Relaxed structures: TeO2

In TeO2, every Te atom was replaced by S or Se. Each began in the structure of TeO2, and the atoms and the lattice relaxed within its symmetry.

TeO2 (C2), relaxed in PBEsol (our DFT code) (doubtful):
{"group": "C2", "cell": {"a": 7.139, "b": 4.756, "c": 5.368, "beta": 95.06}, "sites": [["O", "2a", 0, 0.7978, 0], ["O", "2b", 0, 0.7905, 0.5], ["O", "4c", 0.1777, 0.2177, 0.6811], ["Te", "4c", 0.143, 0.011, 0.2747]]}

TeO2 (C2), relaxed in optB88-vdW (VASP):
{"group": "C2", "cell": {"a": 7.328, "b": 4.689, "c": 5.404, "beta": 94.39}, "sites": [["O", "2a", 0, 0.7939, 0], ["O", "2b", 0, 0.7902, 0.5], ["O", "4c", 0.1821, 0.2179, 0.6901], ["Te", "4c", 0.1413, 0.013, 0.2709]]}

TeO2 (C2), relaxed in optPBE-vdW (VASP):
{"group": "C2", "cell": {"a": 7.549, "b": 4.73, "c": 5.442, "beta": 94.81}, "sites": [["O", "2a", 0, 0.7955, 0], ["O", "2b", 0, 0.7941, 0.5], ["O", "4c", 0.1882, 0.2197, 0.6913], ["Te", "4c", 0.1392, 0.0084, 0.2716]]}

SO2 (Ama2), unstable to distortion according to a learned potential, relaxed in PBEsol (our DFT code):
{"group": "Ama2", "cell": {"a": 4.824, "b": 7.794, "c": 4.837}, "sites": [["O", "4a", 0, 0, 0.2136], ["O", "4b", 0.25, 0.228, 0.7092], ["S", "4b", 0.25, 0.3875, 0.5543]]}

SeO2 (Ama2), relaxed in PBEsol (our DFT code) (doubtful):
{"group": "Ama2", "cell": {"a": 5.106, "b": 7.339, "c": 4.815}, "sites": [["O", "4a", 0, 0, 0.1987], ["O", "4b", 0.25, 0.1976, 0.7514], ["Se", "4b", 0.25, 0.3647, 0.527]]}
